Relaxed structures: MgSn2O3

Sheets with different numbers of (001) layers were taken from layered MgSn2O3, stacked as in the bulk. Indices refer to the conventional cell of the ordered crystal (C2/m). Each sheet stands free in vacuum, and its atoms and in-plane lattice relaxed.

MgSn2O3 (C2/m), relaxed in PBE+D3(BJ) (VASP):
{"group": "C2/m", "cell": {"a": 16.316, "b": 5.441, "c": 4.666, "beta": 91.77}, "sites": [["Mg", "4i", 0.086, 0, 0.1132], ["O", "4g", 0, 0.2494, 0], ["O", "8j", 0.1673, 0.2522, 0.0037], ["Sn", "4i", 0.0812, 0.5, 0.7634], ["Sn", "4i", 0.2493, 0.5, 0.2463]]}

A sheet of MgSn2O3 (C2/m), 1 layer, relaxed in PBE+D3(BJ) (VASP):
12
Lattice="5.4935 0 0 -2.7467 8.182 0 0 0 15.2974" pbc="T T F"
Sn 2.747 1.281 6.426
Sn 0 4.256 6.512
Mg 2.747 6.775 7.339
O 1.383 2.745 7.49
O 4.11 2.745 7.49
O 1.38 0 7.649
O 4.113 0 7.649
O -1.364 5.437 7.807
O 1.364 5.437 7.807
Mg 0 1.407 7.958
Sn 2.747 3.926 8.786
Sn 0 6.901 8.871

A sheet of MgSn2O3 (C2/m), 2 layers, relaxed in PBE+D3(BJ) (VASP):
24
Lattice="5.4643 0 0 -2.7321 8.1688 0 0 0 19.959" pbc="T T F"
Sn 0 4.198 6.423
Sn 2.732 1.328 6.516
Mg 2.732 6.862 7.243
O 1.379 2.786 7.56
O 4.086 2.786 7.56
O -1.355 5.489 7.591
O 1.355 5.489 7.591
O 1.366 0.052 7.736
O 4.098 0.052 7.736
Mg 0 1.476 8.161
Sn 2.732 4.059 8.723
Sn 0 6.82 8.784
Sn 2.732 1.208 11.175
Sn 0 3.968 11.236
Mg 2.732 6.552 11.798
O -1.366 7.975 12.223
O 1.366 7.975 12.223
O 1.377 2.539 12.368
O 4.087 2.539 12.368
O -1.353 5.242 12.399
O 1.353 5.242 12.399
Mg 0 1.166 12.716
Sn 0 6.699 13.443
Sn 2.732 3.829 13.536
